Relaxed structures: Si2CGe

In Si2CGe, one Si atom in 18 (3-fold site) was replaced by P, Ga or Sb. All runs used one cell of 36 atoms, in which the atoms and the lattice relaxed.

Ga substituting for Si (3-fold site) in Si2CGe (P3m1), 1 in 18, relaxed in PBE (VASP):
{"group": "R3m", "cell": {"a": 10.398, "c": 17.922}, "sites": [["C", "9b", 0.0943, 0.5471, 0.3219], ["C", "9b", 0.1088, 0.5544, 0.9861], ["C", "9b", 0.1105, 0.5552, 0.6534], ["Ga", "3a", 0, 0, 0.6238], ["Ge", "3a", 0, 0, 0.1558], ["Ge", "3a", 0, 0, 0.4873], ["Ge", "3a", 0, 0, 0.8204], ["Ge", "18c", 0.0008, 0.3324, 0.4902], ["Si", "3a", 0, 0, 0.2903], ["Si", "3a", 0, 0, 0.956], ["Si", "9b", 0.1071, 0.5535, 0.4277], ["Si", "9b", 0.1104, 0.5552, 0.7612], ["Si", "9b", 0.111, 0.222, 0.4263], ["Si", "18c", 0.0042, 0.3358, 0.6242]]}

Sb substituting for Si (3-fold site) in Si2CGe (P3m1), 1 in 18, relaxed in PBE (VASP):
{"group": "R3m", "cell": {"a": 10.575, "c": 17.85}, "sites": [["C", "9b", 0.0635, 0.5318, 0.6567], ["C", "9b", 0.1085, 0.5542, 0.9864], ["C", "9b", 0.1085, 0.5543, 0.3199], ["Ge", "3a", 0, 0, 0.1454], ["Ge", "3a", 0, 0, 0.4885], ["Ge", "3a", 0, 0, 0.8153], ["Ge", "18c", 0.0022, 0.3351, 0.4903], ["Sb", "3a", 0, 0, 0.964], ["Si", "3a", 0, 0, 0.2864], ["Si", "3a", 0, 0, 0.6247], ["Si", "9b", 0.0982, 0.5491, 0.7611], ["Si", "9b", 0.1076, 0.5538, 0.4271], ["Si", "9b", 0.1108, 0.5554, 0.0949], ["Si", "18c", 0.0011, 0.3244, 0.2909]]}
